Relaxed structures: Nb6WRh

One point defect at a time was put into Nb6WRh: Nb vacancy (8-fold site); Rh-on-Nb antisite (8-fold site); W vacancy. The perfect cell has 32 atoms. Its lattice was held, and the atoms relaxed.

A neutral Nb vacancy (8-fold site) in Nb6WRh (I4/mmm), 32-atom cell, relaxed in r2SCAN:
{"group": "I4mm", "cell": {"a": 6.481, "c": 26.139}, "sites": [["Nb", "2a", 0, 0, 0.126], ["Nb", "2a", 0, 0, 0.3737], ["Nb", "2a", 0, 0, 0.8738], ["Nb", "4b", 0, 0.5, 0.1241], ["Nb", "4b", 0, 0.5, 0.3765], ["Nb", "8c", 0.2454, 0.2454, 0.5628], ["Nb", "8c", 0.2455, 0.2455, 0.687], ["Nb", "8c", 0.2495, 0.2495, 0.3106], ["Nb", "8c", 0.2497, 0.2497, 0.9392], ["Rh", "2a", 0, 0, 0.0018], ["Rh", "2a", 0, 0, 0.4999], ["Rh", "4b", 0, 0.5, 0.2497], ["W", "2a", 0, 0, 0.2485], ["W", "2a", 0, 0, 0.7492], ["W", "4b", 0, 0.5, 0.001]]}

A neutral Nb vacancy (8-fold site) in Nb6WRh (I4/mmm), 32-atom cell, relaxed in PBEsol:
{"group": "I4mm", "cell": {"a": 6.436, "c": 25.882}, "sites": [["Nb", "2a", 0, 0, 0.1258], ["Nb", "2a", 0, 0, 0.3738], ["Nb", "2a", 0, 0, 0.874], ["Nb", "4b", 0, 0.5, 0.1243], ["Nb", "4b", 0, 0.5, 0.3764], ["Nb", "8c", 0.2455, 0.2455, 0.5629], ["Nb", "8c", 0.246, 0.246, 0.6869], ["Nb", "8c", 0.2497, 0.2497, 0.9389], ["Nb", "8c", 0.2497, 0.2497, 0.3108], ["Rh", "2a", 0, 0, 0.0021], ["Rh", "2a", 0, 0, 0.4998], ["Rh", "4b", 0, 0.5, 0.2496], ["W", "2a", 0, 0, 0.2485], ["W", "2a", 0, 0, 0.7492], ["W", "4b", 0, 0.5, 0.0009]]}

A neutral Rh-on-Nb antisite (8-fold site) in Nb6WRh (I4/mmm), 32-atom cell, relaxed in r2SCAN:
{"group": "I4mm", "cell": {"a": 6.481, "c": 26.139}, "sites": [["Nb", "2a", 0, 0, 0.1259], ["Nb", "2a", 0, 0, 0.3741], ["Nb", "2a", 0, 0, 0.8738], ["Nb", "4b", 0, 0.5, 0.1244], ["Nb", "4b", 0, 0.5, 0.3763], ["Nb", "8c", 0.249, 0.249, 0.5623], ["Nb", "8c", 0.2496, 0.2496, 0.8107], ["Nb", "8c", 0.2498, 0.2498, 0.939], ["Nb", "8c", 0.2499, 0.2499, 0.6881], ["Rh", "2a", 0, 0, 0.0003], ["Rh", "2a", 0, 0, 0.4999], ["Rh", "2a", 0, 0, 0.6256], ["Rh", "4b", 0, 0.5, 0.2495], ["W", "2a", 0, 0, 0.2494], ["W", "2a", 0, 0, 0.7485], ["W", "4b", 0, 0.5, 0.0009]]}

A neutral Rh-on-Nb antisite (8-fold site) in Nb6WRh (I4/mmm), 32-atom cell, relaxed in PBEsol:
{"group": "I4mm", "cell": {"a": 6.436, "c": 25.882}, "sites": [["Nb", "2a", 0, 0, 0.1258], ["Nb", "2a", 0, 0, 0.3742], ["Nb", "2a", 0, 0, 0.8739], ["Nb", "4b", 0, 0.5, 0.1244], ["Nb", "4b", 0, 0.5, 0.3762], ["Nb", "8c", 0.2492, 0.2492, 0.5623], ["Nb", "8c", 0.2496, 0.2496, 0.8109], ["Nb", "8c", 0.2499, 0.2499, 0.9388], ["Nb", "8c", 0.2499, 0.2499, 0.188], ["Rh", "2a", 0, 0, 0.0001], ["Rh", "2a", 0, 0, 0.4998], ["Rh", "2a", 0, 0, 0.6258], ["Rh", "4b", 0, 0.5, 0.2496], ["W", "2a", 0, 0, 0.2495], ["W", "2a", 0, 0, 0.7485], ["W", "4b", 0, 0.5, 0.0008]]}

A neutral W vacancy in Nb6WRh (I4/mmm), 32-atom cell, relaxed in r2SCAN:
{"group": "I4/mmm", "cell": {"a": 6.481, "c": 26.139}, "sites": [["Nb", "4e", 0, 0, 0.1241], ["Nb", "4e", 0, 0, 0.3762], ["Nb", "8g", 0, 0.5, 0.125], ["Nb", "16m", 0.2474, 0.2474, 0.0605], ["Nb", "16m", 0.2499, 0.2499, 0.1881], ["Rh", "4c", 0, 0.5, 0], ["Rh", "4e", 0, 0, 0.2497], ["W", "2b", 0, 0, 0.5], ["W", "4d", 0, 0.5, 0.25]]}

A neutral W vacancy in Nb6WRh (I4/mmm), 32-atom cell, relaxed in PBEsol:
{"group": "I4/mmm", "cell": {"a": 6.436, "c": 25.882}, "sites": [["Nb", "4e", 0, 0, 0.1239], ["Nb", "4e", 0, 0, 0.3762], ["Nb", "8g", 0, 0.5, 0.1249], ["Nb", "16m", 0.2476, 0.2476, 0.0606], ["Nb", "16m", 0.2497, 0.2497, 0.1879], ["Rh", "4c", 0, 0.5, 0], ["Rh", "4e", 0, 0, 0.2498], ["W", "2b", 0, 0, 0.5], ["W", "4d", 0, 0.5, 0.25]]}
